Magnetic moments of CoZr3O4F6 (Fm-3m)

The starting structure is that of PbZr3O4F6 (Fm-3m), with Pb replaced by Co.

VASP relaxed the atoms and the lattice in PBE+U, with PBE PAW potentials (O, F, Co, Zr_sv), a 520 eV cutoff, Gaussian smearing of 0.05 eV, U = 3.32 eV on Co d and 4×4×4 k-points along the computed cell's own vectors. r2SCAN was run once at that geometry, with no U, from the same starting spins. The spins are collinear and spin–orbit coupling is left out, so no moment has an orbital part. An atom's moment is the part within a sphere round it, so the atoms' moments needn't add up to the cell's. In a test, such moments on V to Ni lay typically 0.2 to 0.4 μB from measured ordered moments. In a test, a search of spin orders like the one below ended with antiparallel spins for three in four known antiferromagnets, and with parallel ones for seven in eight ferromagnets.

Computing times, on virtual CPUs of a shared Intel Xeon server
Method | k-points | Work | Runs | Total CPU time
PBE+U (VASP) | 4×4×4 | 1 cell of 28 atoms, relaxed | 4 | 1.8 h
r2SCAN (VASP) | 4×4×4 | 1 cell of 28 atoms, fixed geometry | 1 | 74 min
A total includes any relaxation, mostly from another method's geometry, and further runs for band edges, spin states, other properties or references, whose cells and meshes can differ.

A machine-learned potential finds that the relaxed structure, once disturbed, distorts and gains about 40 meV per atom or more. The PBE+U formation energy is against the pure elements, each relaxed by the same method but with no U on Co. It includes the fitted corrections of Wang et al. (2021) that the Materials Project uses: −0.687 eV for each O, −0.462 eV for each F and −1.638 eV for each Co. In a test on known compounds, such values lay typically 0.05 eV per atom from measured enthalpies, and over 0.18 in one case of ten. It doesn't show whether the crystal is stable against other compounds.

The crystal is cubic (Fm-3m). Its 28-atom cell in JSON:
{"lattice_angstrom": [[0.0, 5.4109, 5.4109], [5.4109, 0.0, 5.4109], [5.4109, 5.4109, 0.0]], "species": ["O", "O", "O", "O", "O", "O", "O", "O", "F", "F", "F", "F", "F", "F", "F", "F", "F", "F", "F", "F", "Co", "Co", "Zr", "Zr", "Zr", "Zr", "Zr", "Zr"], "fractional": [[0.8777, 0.3669, 0.8777], [0.1223, 0.1223, 0.6331], [0.6331, 0.1223, 0.1223], [0.1223, 0.1223, 0.1223], [0.3669, 0.8777, 0.8777], [0.8777, 0.8777, 0.8777], [0.8777, 0.8777, 0.3669], [0.1223, 0.6331, 0.1223], [0.1735, 0.8265, 0.5], [0.5, 0.8265, 0.1735], [0.1735, 0.5, 0.5], [0.5, 0.5, 0.8265], [0.5, 0.5, 0.1735], [0.5, 0.8265, 0.5], [0.1735, 0.5, 0.8265], [0.8265, 0.5, 0.5], [0.5, 0.1735, 0.5], [0.8265, 0.5, 0.1735], [0.5, 0.1735, 0.8265], [0.8265, 0.1735, 0.5], [0.75, 0.75, 0.75], [0.25, 0.25, 0.25], [0.2264, 0.2264, 0.7736], [0.2264, 0.7736, 0.7736], [0.7736, 0.2264, 0.2264], [0.2264, 0.7736, 0.2264], [0.7736, 0.2264, 0.7736], [0.7736, 0.7736, 0.2264]]}

Spin moments in μB, in the same order of atoms:
PBE+U: 0.02 −0.02 −0.02 −0.02 0.02 0.02 0.02 −0.02 0.00 0.00 0.00 0.00 0.00 0.00 0.00 0.00 0.00 0.00 0.00 0.00 2.79 −2.79 0.00 0.00 0.00 0.00 0.00 0.00
r2SCAN: 0.02 −0.02 −0.02 −0.02 0.02 0.02 0.02 −0.02 0.00 0.00 0.00 0.00 0.00 0.00 0.00 0.00 0.00 0.00 0.00 0.00 2.76 −2.76 0.00 0.00 0.00 0.00 0.00 0.00

Property | Method and value
Net spin moment of the 28-atom cell | PBE+U gives 0.00 μB, r2SCAN gives 0.00 μB
Formation energy | PBE+U gives −3.529 eV/atom
Volume | PBE+U gives 11.32 Å³ per atom

In PBE+U the state given has antiparallel spins that cancel, and a gap at the computed k-points. Its spins started with sizes of 4 μB on Co. The crystal was first relaxed from a start with parallel spins, and one other pattern of signs was then tried at that geometry. That lay 3 meV per atom of Co below the first state, so it was relaxed in its turn and is the one given. The first had parallel spins, with a net moment of 6.00 μB for this cell. So small a difference leaves the true order open. The relaxation kept the symmetry of the atoms and their starting spins. Any distortions of under 0.02 Å were then averaged out.